Monoclinic Y2Al2GeSi from first principles

The starting structure is that of YAlGe (Cmcm), with 1/2 of the Ge replaced by Si in one ordered arrangement.

We optimised the atoms and lattice with plane-wave PBE, keeping the symmetry. For comparison we relaxed it with the machine-learned potential PET-OMAD-S.

Computing times, on virtual CPUs of a shared Intel Xeon (Granite Rapids) server
Method | k-points | One run
PBE | 8×8×8 | 1.9 min on 4 CPUs
r2SCAN | 8×8×8 | 3.6 min on 2 CPUs
PET-OMAD-S | n/a | under 1 s on 1 CPU
One run is the wall time to compute the 12-atom cell from scratch, at fixed geometry with those k-points, plus any analysis of its bands, orbitals and charges, which differs between methods.

The density of states is a broadened average over interpolated bands, and can be 20% or more from the value at the Fermi level itself.

The crystal is monoclinic (C2/m). Its primitive cell in extended XYZ format, in Å:
12
Lattice="0 4.0358 0 0.7554 -2.0179 7.7118 7.7556 -2.0179 0.0247" pbc="T T T"
Al 0 0 0
Al 6.336 0 5.811
Al 4.255 0 3.868
Al 2.175 0 1.926
Si 4.605 -2.018 5.608
Si 3.906 2.018 2.128
Ge 8.165 -2.018 5.967
Ge 0.346 2.018 1.769
Y 6.636 -2.018 3.364
Y 5.319 0 0.543
Y 3.192 0 7.194
Y 1.875 2.018 4.372

Formation energy (eV/atom): PBE gives −0.657, PET-OMAD-S gives −0.700
Bulk modulus (GPa): PET-OMAD-S gives 85
Density of states within 0.4 eV of E_F (states/eV per atom): PBE gives 0.32

At 0 K, PET-OMAD-S finds no imaginary vibration in a supercell of 24 atoms.